In2AlGaSe2Te2 (Pm)

This crystal was derived from InGaSeTe (Pm; itself made from InSe by substitution) by replacing 50% of the Ga by Al in an ordered pattern.

The geometry is from PBE+D3(BJ) (Quantum ESPRESSO, 50 Ry cutoff) under symmetry constraints. Single-point runs followed with the hybrid HSE06 (VASP). Values from the machine-learned potential PET-OMat-S+D3(BJ) and r2SCAN+D4 (VASP) follow a separate relaxation.

Computing times, on virtual CPUs of a shared server
Method | k-points | One run
PBE+D3(BJ) (Quantum ESPRESSO) | 4×7×3 | 3.7 min on 6 CPUs
r2SCAN+D4 (VASP) | 4×7×3 | not given
HSE06 (VASP) | 2×4×2 | not given
PET-OMat-S+D3(BJ) | n/a | under 1 s on 1 CPU
One run is the wall time to compute the 8-atom cell from scratch, at fixed geometry with those k-points, plus any analysis of its bands, orbitals and charges, which differs between methods.

Spin-orbit coupling is left out of the properties listed below, though the crystal holds Te.

Property | Method and value
Band gap (eV) | PBE+D3(BJ) gives 0.23, HSE06 gives 0.94, r2SCAN+D4 gives 0.78
Formation energy (eV/atom) | PBE+D3(BJ) gives −0.376, PET-OMat-S+D3(BJ) gives −0.386
Volume per atom (Å³) | PBE+D3(BJ) gives 29.49, PET-OMat-S+D3(BJ) gives 29.61, r2SCAN+D4 gives 30.36
Bulk modulus (GPa) | PET-OMat-S+D3(BJ) gives 28

The PBE+D3(BJ) gap is so narrow that the bands may be crossed or inverted.

At 0 K, PBE+D3(BJ) finds no imaginary vibration at the zone centre. Its PBE+D3(BJ) energy of mixing from InGaSeTe and InAlSeTe in the Pm structure is +15 meV/atom.

Monoclinic, Pm (No. 6), with a = 7.003 Å, b = 4.031 Å, c = 8.676 Å, β = 105.5°
Al 1a (0.108, 0, 0.341)
Ga 1b (0.493, 1/2, 0.985)
Se 1a (0.614, 0, 0.862), 1b (0.128, 1/2, 0.862)
In 1a (0.009, 0, 0.022), 1b (0.605, 1/2, 0.298)
Te 1a (0.832, 0, 0.492), 1b (0.327, 1/2, 0.485)